Computed properties of LaY3Lu4O12 (Pm)

This crystal was built from LaLuO3 (Pnma) by replacing 75% of the La by Y in an ordered pattern.

Method
PBEsol: plane-wave DFT (VASP), gave the structure
HSE06: hybrid DFT (VASP), at the PBEsol geometry
MACE-MPA-0: machine-learned potential, relaxed for itself

Computing times, on virtual CPUs of a shared Intel Xeon server
Method | k-points | One run
PBEsol (VASP) | 3×2×3 | 1.9 min on 8 CPUs
r2SCAN (VASP) | 3×2×3 | 6.3 min on 4 CPUs
HSE06 (VASP) | 2×1×2 | 10 min on 6 CPUs
HSEsol (VASP) | 2×1×2 | 10 min on 6 CPUs
MACE-MPA-0 | n/a | under 1 s on 1 CPU
One run is the wall time to compute the 20-atom cell from scratch, at fixed geometry with those k-points, plus any analysis of its bands, orbitals and charges, which differs between methods.

Optical values are for the mean permittivity over polarisations, from direct transitions, broadened by 0.1 eV or more, and lack excitons, local fields and phonons. They have a k-mesh of their own (4×4×4), which can leave them a few per cent off. For HSE06 they come from the transitions of PBEsol, all moved by the difference between the direct gaps, which can jump by a few tenths of an eV where that gap changes its k-point or its bands. The onset of absorption is not the band gap. In tests on known crystals, it was typically 23% too low in PBEsol and 8% too low in r2SCAN, but 9% too high with the hybrid HSE06.

Properties
Band gap (eV): PBEsol gives 4.32, HSE06 gives 6.30
Formation energy (eV/atom): PBEsol gives −3.583, MACE-MPA-0 gives −3.718
Volume per atom (Å³): PBEsol gives 13.56, MACE-MPA-0 gives 13.87
Onset of strong absorption (10 per μm), in eV: PBEsol gives 4.75, HSE06 gives 6.68

In PBEsol the gap is direct; the valence edge is mainly O p and Lu f.

Stability
At 0 K, MACE-MPA-0 finds it unstable, with imaginary vibration at the zone centre (down to 25i cm⁻¹). Its PBEsol energy of mixing from LaLuO3 and YLuO3 in the Pnma structure is +6 meV/atom.

Structure
The crystal is monoclinic (Pm). Its primitive cell in POSCAR format:
LaY3Lu4O12
1.0
5.8721 0 0.0003
0 8.235 0
0.0002 0 5.6088
O Y La Lu
12 3 1 4
Direct
0.4284 0.25 0.6194
0.5786 0.75 0.349
0.0756 0.75 0.1493
0.9467 0.25 0.853
0.1942 0.5825 0.6943
0.8148 0.428 0.3206
0.2978 0.4285 0.196
0.6847 0.5762 0.8166
0.6847 0.9238 0.8166
0.2978 0.0715 0.196
0.8148 0.072 0.3206
0.1942 0.9175 0.6943
0.0592 0.25 0.4738
0.9477 0.75 0.5166
0.438 0.75 0.9765
0.5509 0.25 0.0131
0.9964 0.997 0.0001
0.4997 0.9952 0.4972
0.4997 0.5048 0.4972
0.9964 0.503 0.0001